Relaxed structures: ScAl2

In ScAl2, every Sc atom was replaced by Ca, Zr or Lu. Each began in the structure of ScAl2, and the atoms and the lattice relaxed within its symmetry.

ZrAl2 (Fd-3m), relaxed in r2SCAN (VASP):
{"group": "Fd-3m", "origin": 2, "cell": {"a": 7.497}, "sites": [["Al", "16c", 0, 0, 0], ["Zr", "8b", 0.125, 0.125, 0.625]]}

ZrAl2 (Fd-3m), relaxed in PBEsol (VASP):
{"group": "Fd-3m", "origin": 2, "cell": {"a": 7.468}, "sites": [["Al", "16c", 0, 0, 0], ["Zr", "8b", 0.125, 0.125, 0.625]]}

ZrAl2 (Fd-3m), relaxed in LDA (GPAW):
{"group": "Fd-3m", "origin": 2, "cell": {"a": 7.404}, "sites": [["Al", "16c", 0, 0, 0], ["Zr", "8b", 0.125, 0.125, 0.625]]}

LuAl2 (Fd-3m), held on the lattice of ScAl2, relaxed in r2SCAN (VASP):
{"group": "Fd-3m", "origin": 2, "cell": {"a": 7.556}, "sites": [["Al", "16c", 0, 0, 0], ["Lu", "8b", 0.125, 0.125, 0.625]]}

LuAl2 (Fd-3m), held on the lattice of ScAl2, relaxed in PBEsol (VASP):
{"group": "Fd-3m", "origin": 2, "cell": {"a": 7.531}, "sites": [["Al", "16c", 0, 0, 0], ["Lu", "8b", 0.125, 0.125, 0.625]]}

LuAl2 (Fd-3m), held on the lattice of ScAl2, relaxed in LDA (GPAW):
{"group": "Fd-3m", "origin": 2, "cell": {"a": 7.455}, "sites": [["Al", "16c", 0, 0, 0], ["Lu", "8b", 0.125, 0.125, 0.625]]}
